Ba2Ag4Sn3P (P-4m2)

Ba2Ag4Sn3P was modelled from Ba2Ag4Sn3Bi (P-4m2) by replacing Bi by P.

VASP relaxed the cell in r2SCAN, with PBE PAW potentials (P, Ag, Sn_d, Ba_sv_GW), a 520 eV cutoff, Gaussian smearing of 0.1 eV. A copy was also relaxed with PBEsol (GPAW), the machine-learned potential PET-OMAD-S and GAM (VASP).

Computing times, on virtual CPUs of a shared AMD EPYC server
Method | k-points | One run
r2SCAN (VASP) | 6×6×3 | not given
PBEsol (GPAW) | 6×6×3 | 1.9 min on 6 CPUs
GAM (VASP) | 6×6×3 | not given
LAK (VASP) | 6×6×3 | not given
PET-OMAD-S | n/a | under 1 s on 1 CPU
One run is the wall time to compute the 10-atom cell from scratch, at fixed geometry with those k-points, plus any analysis of its bands, orbitals and charges, which differs between methods.

The formation energy's elemental references include orthorhombic P. GAM is a nonseparable gradient functional of the Minnesota family, made for molecules, including those with transition metals. The density of states is a broadened average over interpolated bands, and can be 20% or more from the value at the Fermi level itself.

Method | Formation energy (eV/atom) | Volume per atom (Å³) | Bulk modulus (GPa) | Density of states at E_F (states/eV per atom)
r2SCAN | −0.372 | 25.76 | n/a | 0.41
PBEsol | −0.386 | 24.75 | n/a | 0.42
PET-OMAD-S | −0.373 | 24.67 | 60 | n/a
GAM | −0.047 | 28.39 | n/a | 0.54

It has no band gap in r2SCAN.

At 0 K, PET-OMAD-S finds no imaginary vibration in a supercell of 40 atoms.

{"space_group": "P-4m2 (No. 115)", "abc_angstrom": [4.819, 4.819, 11.093], "angles": [90, 90, 90], "sites": [["Ag", "1a", 0, 0, 0], ["Ag", "1b", 0.5, 0.5, 0], ["Ag", "2g", 0.5, 0, 0.3806], ["Sn", "1c", 0.5, 0.5, 0.5], ["Sn", "2g", 0.5, 0, 0.1292], ["Ba", "2g", 0, 0.5, 0.2574], ["P", "1d", 0, 0, 0.5]]}